Relaxed structures: Ge

The amount of As in Ge was varied, by putting it in place of one Ge atom in cells of 32, 16 and 8 atoms. In each cell the atoms and the lattice relaxed.

As substituting for Ge in Ge (Fd-3m), 3.12% As, relaxed in r2SCAN (VASP):
{"group": "I-43m", "cell": {"a": 11.385}, "sites": [["As", "2a", 0, 0, 0], ["Ge", "6b", 0, 0, 0.5], ["Ge", "8c", 0.1274, 0.1274, 0.8726], ["Ge", "24g", 0.0016, 0.2503, 0.2503], ["Ge", "24g", 0.1245, 0.3748, 0.6252]]}

As substituting for Ge in Ge (Fd-3m), 3.12% As, relaxed in PBEsol (GPAW):
{"group": "I-43m", "cell": {"a": 11.408}, "sites": [["As", "2a", 0, 0, 0], ["Ge", "6b", 0, 0, 0.5], ["Ge", "8c", 0.1273, 0.1273, 0.8727], ["Ge", "24g", 0.0016, 0.2503, 0.2503], ["Ge", "24g", 0.1245, 0.3748, 0.6252]]}

As substituting for Ge in Ge (Fd-3m), 3.12% As, relaxed in rev-vdW-DF2 (CP2K):
{"group": "I-43m", "cell": {"a": 11.592}, "sites": [["As", "2a", 0, 0, 0], ["Ge", "6b", 0, 0, 0.5], ["Ge", "8c", 0.1273, 0.1273, 0.8727], ["Ge", "24g", 0.0018, 0.2504, 0.2504], ["Ge", "24g", 0.1244, 0.3748, 0.6252]]}

As substituting for Ge in Ge (Fd-3m), 6.25% As, relaxed in r2SCAN (VASP):
{"group": "F-43m", "cell": {"a": 11.41}, "sites": [["As", "4d", 0.25, 0.25, 0.75], ["Ge", "4c", 0.25, 0.25, 0.25], ["Ge", "16e", 0.1222, 0.1222, 0.8778], ["Ge", "16e", 0.1254, 0.1254, 0.3746], ["Ge", "24f", 0, 0, 0.2514]]}

As substituting for Ge in Ge (Fd-3m), 6.25% As, relaxed in PBEsol (GPAW):
{"group": "F-43m", "cell": {"a": 11.428}, "sites": [["As", "4d", 0.25, 0.25, 0.75], ["Ge", "4c", 0.25, 0.25, 0.25], ["Ge", "16e", 0.1222, 0.1222, 0.8778], ["Ge", "16e", 0.1255, 0.1255, 0.3745], ["Ge", "24f", 0, 0, 0.2517]]}

As substituting for Ge in Ge (Fd-3m), 6.25% As, relaxed in rev-vdW-DF2 (CP2K):
{"group": "F-43m", "cell": {"a": 11.619}, "sites": [["As", "4d", 0.25, 0.25, 0.75], ["Ge", "4c", 0.25, 0.25, 0.25], ["Ge", "16e", 0.1223, 0.1223, 0.8777], ["Ge", "16e", 0.1255, 0.1255, 0.3745], ["Ge", "24f", 0, 0, 0.2518]]}

As substituting for Ge in Ge (Fd-3m), 12.5% As, relaxed in r2SCAN (VASP):
{"group": "P-43m", "cell": {"a": 5.734}, "sites": [["As", "1a", 0, 0, 0], ["Ge", "3c", 0, 0.5, 0.5], ["Ge", "4e", 0.2541, 0.2541, 0.2541]]}

As substituting for Ge in Ge (Fd-3m), 12.5% As, relaxed in PBEsol (GPAW):
{"group": "P-43m", "cell": {"a": 5.739}, "sites": [["As", "1a", 0, 0, 0], ["Ge", "3c", 0, 0.5, 0.5], ["Ge", "4e", 0.254, 0.254, 0.254]]}

As substituting for Ge in Ge (Fd-3m), 12.5% As, relaxed in AM05 (Quantum ESPRESSO):
{"group": "P-43m", "cell": {"a": 5.736}, "sites": [["As", "1a", 0, 0, 0], ["Ge", "3c", 0, 0.5, 0.5], ["Ge", "4e", 0.2544, 0.2544, 0.2544]]}

As substituting for Ge in Ge (Fd-3m), 12.5% As, relaxed in rSCAN (GPAW):
{"group": "P-43m", "cell": {"a": 5.735}, "sites": [["As", "1a", 0, 0, 0], ["Ge", "3c", 0, 0.5, 0.5], ["Ge", "4e", 0.2541, 0.2541, 0.2541]]}

As substituting for Ge in Ge (Fd-3m), 12.5% As, relaxed in rev-vdW-DF2 (CP2K):
{"group": "P-43m", "cell": {"a": 5.841}, "sites": [["As", "1a", 0, 0, 0], ["Ge", "3c", 0, 0.5, 0.5], ["Ge", "4e", 0.2538, 0.2538, 0.2538]]}
